Relaxed structures: LaSO

Shear strain was applied to LaSO between [100] and [001]. The strain is the decrease of the right angle between them, in hundredths of a radian. Only the atoms relaxed in the strained cells.

LaSO (Cmce), relaxed in PBEsol (VASP):
{"group": "Cmce", "cell": {"a": 13.147, "b": 5.868, "c": 5.863}, "sites": [["La", "8d", 0.1604, 0, 0.5], ["O", "8e", 0.25, 0.2454, 0.25], ["S", "8f", 0, 0.1266, 0.8731]]}

LaSO (Cmce), relaxed in vdW-DF3-opt2 (Quantum ESPRESSO):
{"group": "Cmce", "cell": {"a": 13.202, "b": 5.925, "c": 5.92}, "sites": [["La", "8d", 0.1605, 0, 0.5], ["O", "8e", 0.25, 0.2449, 0.25], ["S", "8f", 0, 0.1268, 0.8729]]}

LaSO (Cmce), relaxed in mBEEF (VASP):
{"group": "Cmce", "cell": {"a": 13.306, "b": 5.944, "c": 5.937}, "sites": [["La", "8d", 0.1622, 0, 0.5], ["O", "8e", 0.25, 0.2431, 0.25], ["S", "8f", 0, 0.1231, 0.8765]]}

LaSO (Cmce), relaxed in B3PW91 (VASP):
{"group": "Cmce", "cell": {"a": 13.277, "b": 5.939, "c": 5.934}, "sites": [["La", "8d", 0.1614, 0, 0.5], ["O", "8e", 0.25, 0.2445, 0.25], ["S", "8f", 0, 0.1242, 0.8755]]}

LaSO (Cmce), relaxed in HSE06 (VASP):
{"group": "Cmce", "cell": {"a": 13.251, "b": 5.923, "c": 5.919}, "sites": [["La", "8d", 0.1614, 0, 0.5], ["O", "8e", 0.25, 0.2445, 0.25], ["S", "8f", 0, 0.1241, 0.8756]]}

LaSO (Cmce), +1.2% shear strain between [100] and [001], relaxed in PBEsol (VASP):
{"group": "C2/c", "cell": {"a": 13.148, "b": 5.868, "c": 5.863, "beta": 90.69}, "sites": [["La", "8f", 0.0896, 0.2499, 0.0014], ["O", "4e", 0, 0.0042, 0.75], ["O", "4e", 0, 0.495, 0.25], ["S", "8f", 0.2495, 0.3766, 0.6268]]}

LaSO (Cmce), +2.4% shear strain between [100] and [001], relaxed in PBEsol (VASP):
{"group": "C2/c", "cell": {"a": 13.148, "b": 5.868, "c": 5.864, "beta": 91.38}, "sites": [["La", "8f", 0.0895, 0.2498, 0.0029], ["O", "4e", 0, 0.0038, 0.75], ["O", "4e", 0, 0.4947, 0.25], ["S", "8f", 0.249, 0.3766, 0.6267]]}

LaSO (Cmce), +3.6% shear strain between [100] and [001], relaxed in PBEsol (VASP):
{"group": "C2/c", "cell": {"a": 13.15, "b": 5.868, "c": 5.864, "beta": 92.06}, "sites": [["La", "8f", 0.0895, 0.2497, 0.0043], ["O", "4e", 0, 0.0035, 0.75], ["O", "4e", 0, 0.4944, 0.25], ["S", "8f", 0.2484, 0.3767, 0.6265]]}

LaSO (Cmce), +3.6% shear strain between [100] and [001], relaxed in vdW-DF3-opt2 (Quantum ESPRESSO):
{"group": "C2/c", "cell": {"a": 13.204, "b": 5.925, "c": 5.921, "beta": 92.06}, "sites": [["La", "8f", 0.0894, 0.2497, 0.0043], ["O", "4e", 0, 0.0039, 0.75], ["O", "4e", 0, 0.4938, 0.25], ["S", "8f", 0.2483, 0.3769, 0.6268]]}

LaSO (Cmce), +3.6% shear strain between [100] and [001], relaxed in mBEEF (VASP):
{"group": "C2/c", "cell": {"a": 13.309, "b": 5.944, "c": 5.938, "beta": 92.06}, "sites": [["La", "8f", 0.0877, 0.2497, 0.0051], ["O", "4e", 0, 0.006, 0.75], ["O", "4e", 0, 0.4926, 0.25], ["S", "8f", 0.2489, 0.3732, 0.6232]]}

LaSO (Cmce), +3.6% shear strain between [100] and [001], relaxed in B3PW91 (VASP):
{"group": "C2/c", "cell": {"a": 13.28, "b": 5.94, "c": 5.935, "beta": 92.06}, "sites": [["La", "8f", 0.0885, 0.2497, 0.0046], ["O", "4e", 0, 0.0046, 0.75], ["O", "4e", 0, 0.4937, 0.25], ["S", "8f", 0.2487, 0.3743, 0.6242]]}

LaSO (Cmce), +3.6% shear strain between [100] and [001], relaxed in HSE06 (VASP):
{"group": "C2/c", "cell": {"a": 13.251, "b": 5.923, "c": 5.92, "beta": 92.06}, "sites": [["La", "8f", 0.0886, 0.2497, 0.0046], ["O", "4e", 0, 0.0046, 0.75], ["O", "4e", 0, 0.4937, 0.25], ["S", "8f", 0.2487, 0.3742, 0.6241]]}
